Relaxed structures: CoPt3Ni3

Films of CoPt3Ni3 with (11-20) faces were cut to different thicknesses. Each has the bulk's composition, and bare surfaces. The in-plane lattice was held at the bulk's, and all atoms relaxed.

The (11-20) surface of CoPt3Ni3 (R3m), 4.0 Å film, spin-polarized, relaxed in PBEsol:
21
Lattice="14.7701 0.0013 0 -0.4752 4.5621 0 0 0 15.6491" pbc="T T F"
Pt 6.161 2.937 6.484
Pt 12.291 3.577 6.522
Pt 3.658 4.251 6.497
Ni 10.458 0.3 6.694
Ni 1.887 0.974 6.703
Co 8.384 1.647 6.72
Ni -0.189 2.293 6.702
Pt 6.357 0.655 7.825
Pt 12.52 1.294 7.825
Pt 3.929 1.978 7.825
Ni 10.266 2.576 7.825
Ni 1.681 3.272 7.825
Co 8.118 3.902 7.825
Ni -0.467 4.561 7.825
Ni 1.887 0.974 8.946
Co 8.384 1.647 8.929
Ni -0.189 2.293 8.947
Ni 10.458 0.3 8.955
Pt 12.291 3.577 9.127
Pt 6.161 2.937 9.165
Pt 3.658 4.251 9.152

The (11-20) surface of CoPt3Ni3 (R3m), 5.3 Å film, spin-polarized, relaxed in PBEsol:
28
Lattice="14.7701 0.0013 0 -0.4752 4.5621 0 0 0 16.9736" pbc="T T F"
Pt 6.197 2.891 6.469
Pt 12.294 3.591 6.501
Pt 3.624 4.257 6.472
Ni 10.454 0.33 6.808
Ni 1.873 0.988 6.77
Co 8.398 1.621 6.828
Ni -0.185 2.298 6.795
Pt 6.346 0.606 7.714
Pt 3.915 1.994 7.733
Pt 12.531 1.308 7.759
Ni 10.264 2.614 7.753
Ni 1.667 3.301 7.815
Co 8.128 3.873 7.807
Ni -0.45 4.55 7.791
Ni 10.502 0.333 9.22
Ni 1.905 1.02 9.159
Co 8.365 1.592 9.166
Ni -0.212 2.269 9.183
Pt 12.293 3.589 9.214
Pt 3.678 4.275 9.241
Pt 6.108 2.887 9.259
Co 8.161 3.902 10.146
Ni 0.053 0.017 10.179
Ni 10.216 2.611 10.166
Ni 1.636 3.269 10.203
Pt 6.434 0.61 10.505
Pt 12.532 1.31 10.472
Pt 3.861 1.976 10.502

The (11-20) surface of CoPt3Ni3 (R3m), 6.6 Å film, spin-polarized, relaxed in PBEsol:
35
Lattice="14.7701 0.0013 0 -0.4752 4.5621 0 0 0 18.2981" pbc="T T F"
Pt 6.201 2.94 6.483
Pt 12.297 3.577 6.538
Pt 3.628 4.241 6.494
Ni 10.458 0.308 6.797
Ni 1.862 0.964 6.785
Co 8.416 1.656 6.81
Ni -0.191 2.284 6.794
Pt 6.364 0.655 7.708
Pt 3.909 1.969 7.721
Pt 12.529 1.294 7.756
Ni 10.257 2.588 7.845
Ni 1.654 3.264 7.835
Co 8.147 3.912 7.863
Ni -0.452 4.56 7.851
Ni 10.459 0.324 9.149
Ni 1.868 0.99 9.149
Co 8.384 1.62 9.149
Ni -0.174 2.296 9.149
Pt 6.137 2.942 9.149
Pt 12.292 3.577 9.149
Pt 3.637 4.243 9.149
Co 8.147 3.912 10.435
Ni -0.452 4.56 10.447
Pt 12.529 1.294 10.542
Ni 10.257 2.588 10.453
Ni 1.654 3.264 10.464
Pt 6.364 0.655 10.59
Pt 3.909 1.969 10.577
Ni 10.458 0.308 11.502
Ni 1.862 0.964 11.513
Co 8.416 1.656 11.489
Ni -0.191 2.284 11.504
Pt 6.201 2.94 11.815
Pt 12.297 3.577 11.76
Pt 3.628 4.241 11.804
